Computed properties of TaMnGa2 (Cmmm)

This crystal was modelled from TiMnGa2 (Cmmm; itself made from TiGa by substitution) by replacing Ti by Ta.

How was it computed?
We optimised the atoms and lattice with plane-wave PBEsol in VASP, keeping the symmetry. We then ran r2SCAN (GPAW) on the result. For comparison we relaxed it with the machine-learned potential PET-OMat-S.

Computing times, on virtual CPUs of a shared server
Method | k-points | One run
PBEsol (VASP) | 9×9×11 | not given
r2SCAN (GPAW) | 9×9×11 | 11 min on 8 CPUs
r2SCAN (VASP) | 9×9×11 | not given
PET-OMat-S | n/a | under 1 s on 1 CPU
One run is the wall time to compute the 8-atom cell from scratch, at fixed geometry with those k-points, plus any analysis of its bands, orbitals and charges, which differs between methods.

The density of states is a broadened average over interpolated bands, and can be 20% or more from the value at the Fermi level itself. The formation energy's elemental references include antiferromagnetic fcc Mn. The spins were started parallel, and another order may lie lower.

What does the calculation predict?
Property | PBEsol | PET-OMat-S | r2SCAN
Formation energy (eV/atom) | −0.124 | −0.101 | n/a
Spin moment per atom (μB) | 0.66 | n/a | 0.79
Volume per atom (Å³) | 14.62 | 15.55 | n/a
Bulk modulus (GPa) | n/a | 122 | n/a
Density of states at E_F (states/eV per atom) | 0.57 | n/a | 0.45

It has no band gap in PBEsol, and the states at the Fermi level are mainly Mn d and Ta d.

What is known of its stability?
At 0 K, PET-OMat-S finds no imaginary vibration in a supercell of 64 atoms.

Where are the atoms?
data_TaMnGa2
_symmetry_space_group_name_H-M 'Cmmm'
_symmetry_Int_Tables_number 65
_cell_length_a 5.48
_cell_length_b 10.922
_cell_length_c 3.908
_cell_angle_alpha 90
_cell_angle_beta 90
_cell_angle_gamma 90
loop_
_atom_site_label
_atom_site_fract_x
_atom_site_fract_y
_atom_site_fract_z
Ta1 0 0.1304 0.5
Mn1 0 0.3815 0.5
Ga1 0.25 0.25 0
Ga2 0.2607 0 0